Relaxed structures: TlHHfF6

In TlHHfF6, every Tl atom was replaced by Na, In or Cs. Each began in the structure of TlHHfF6, and the atoms and the lattice relaxed within its symmetry.

TlHHfF6 (P1), relaxed in HSE12:
9
Lattice="5.2117 -0.5332 0.2 -2.2727 6.1342 -0.1707 0.0974 -0.3315 5.788" pbc="T T T"
Tl 2.969 5.508 0.199
F 2.428 0.545 1.679
F -0.527 2.585 1.909
H 0.662 2.87 2.117
F 1.679 3.062 2.278
Hf 2.99 1.584 3.254
F 3.917 0.129 4.114
F 3.562 3.134 4.318
F 1.423 1.254 4.361

TlHHfF6 (P1), relaxed in HSE06:
9
Lattice="5.217 -0.529 0.2069 -2.2688 6.1502 -0.1703 0.1051 -0.3292 5.7827" pbc="T T T"
Tl 2.974 5.517 0.22
F 2.432 0.539 1.696
F -0.524 2.585 1.885
H 0.653 2.869 2.102
F 1.679 3.066 2.272
Hf 2.996 1.599 3.26
F 3.942 0.154 4.123
F 3.584 3.164 4.299
F 1.443 1.274 4.389

NaHHfF6 (P1), relaxed in HSE06:
9
Lattice="4.9578 -0.624 0.0809 -2.3543 5.2422 -0.0304 -0.0013 -0.2163 5.2335" pbc="T T T"
Na -2.21 5.165 0.107
F 1.877 0.125 1.587
F -0.6 2.004 1.616
H 0.609 2.501 1.681
F 1.592 2.774 1.767
Hf 2.732 1.208 2.999
F -1.527 3.425 3.823
F 3.483 -0.225 4.032
F 1.132 1.31 4.101

InHHfF6 (P1), relaxed in HSE06:
9
Lattice="5.3442 -0.5574 0.0479 -2.3774 5.8879 -0.0196 -0.0605 -0.2322 5.9943" pbc="T T T"
F 2.425 0.532 1.686
F -0.722 2.699 2.12
H 0.471 2.844 2.32
F 1.518 2.951 2.479
Hf 2.96 1.523 3.279
F 4.061 0.154 4.1
F 3.443 3.075 4.421
F 1.49 0.971 4.458
In -2.314 5.528 5.959

CsHHfF6 (P1), relaxed in HSE12:
9
Lattice="5.1658 -0.2823 0.2846 -1.9609 6.3385 -0.0294 0.1933 -0.1678 5.647" pbc="T T T"
Cs 3.243 5.741 0.774
F -0.477 2.855 1.627
F 2.584 0.707 1.904
H 0.522 3.028 1.93
F 1.683 3.214 2.281
Hf 3.063 1.998 3.322
F 4.391 0.75 3.985
F 3.698 3.659 4.146
F 1.811 1.568 4.704

CsHHfF6 (P1), relaxed in HSE06:
9
Lattice="5.1833 -0.2815 0.285 -1.9656 6.3307 -0.0363 0.1907 -0.1748 5.7039" pbc="T T T"
Cs 3.266 5.743 0.755
F -0.456 2.835 1.686
F 2.597 0.735 1.887
H 0.565 3.036 1.984
F 1.701 3.241 2.305
Hf 3.08 1.986 3.344
F 4.346 0.691 4.036
F 3.714 3.63 4.205
F 1.769 1.567 4.679

CsHHfF6 (P1), held on the lattice of TlHHfF6, relaxed in PBEsol (doubtful):
9
Lattice="5.1042 -0.4411 0.2447 -2.1351 5.9806 -0.1596 0.152 -0.2969 5.5459" pbc="T T T"
Cs 2.862 5.194 0.607
F -0.624 2.58 1.427
H 0.403 2.737 1.797
F 2.379 0.345 1.874
F 1.519 2.885 2.198
Hf 2.952 1.678 3.208
F 3.676 3.388 3.825
F 4.327 0.474 3.85
F 1.816 1.401 4.729

CsHHfF6 (P1), held on the lattice of TlHHfF6, relaxed in HSE06:
9
Lattice="5.2078 -0.5601 0.2037 -2.3003 6.1574 -0.181 0.1017 -0.3411 5.793" pbc="T T T"
Cs 2.697 5.325 0.436
F -0.594 2.677 1.675
F 2.391 0.439 1.795
H 0.409 2.822 1.993
F 1.586 2.948 2.324
Hf 2.942 1.621 3.281
F 4.169 0.264 3.92
F 3.725 3.2 4.132
F 1.664 1.284 4.672
